Computed properties of Ta4V4Fe3Co (P4/nbm)

Ta4V4Fe3Co was modelled from Ta2Co (I4/mcm) by making a 2 + 2 superlattice of Ta and Nb (001) planes, then replacing Nb by V, then replacing 75% of the Co by Fe in an ordered pattern.

The geometry is from r2SCAN (our DFT code, 500 eV cutoff) under symmetry constraints. Values from PBEsol (our DFT code) and the machine-learned potential MACE-MPA-0 follow a separate relaxation.

Computing times, on virtual CPUs of a shared Intel Xeon server
Method | k-points | One run
r2SCAN (our DFT code) | 5×5×3 | 2.5 min on 1 CPU
r2SCAN (VASP) | 5×5×3 | not given
PBEsol (our DFT code) | 5×5×3 | 75 s on 1 CPU
r2SCAN+rVV10 (our DFT code) | 5×5×3 | 53 s on 2 CPUs
HSE06 (our DFT code) | 5×5×3 | 84 s on 12 CPUs
HSE12 (our DFT code) | 5×5×3 | 98 s on 16 CPUs
MACE-MPA-0 | n/a | under 1 s on 1 CPU
One run is the wall time to compute the 24-atom cell from scratch, at fixed geometry with those k-points, plus any analysis of its bands, orbitals and charges, which differs between methods.

The properties listed below are for a state with no moment on Co or Fe. The density of states is a broadened average over interpolated bands, and can be 20% or more from the value at the Fermi level itself.

Tetragonal, P4/nbm (No. 125, origin choice 1), with a = 5.834 Å, c = 9.918 Å
Co 2a (0, 0, 0)
Fe 2b (0, 0, 1/2), 4g (0, 0, 0.235)
V 8m (0.343, 0.157, 0.114)
Ta 8m (0.170, 0.330, 0.364)

Method | Formation energy (eV/atom) | Volume per atom (Å³) | Bulk modulus (GPa) | Density of states within 0.4 eV of E_F (states/eV per atom)
r2SCAN | 0.090 | 14.06 | n/a | 1.15
PBEsol | −0.080 | 13.83 | n/a | 1.24
MACE-MPA-0 | −0.074 | 14.11 | 169 | n/a

It has no band gap in r2SCAN, and the states at the Fermi level are mainly V d and Fe d.

At 0 K, MACE-MPA-0 finds no imaginary vibration at the zone centre. In r2SCAN it is unstable against its elements.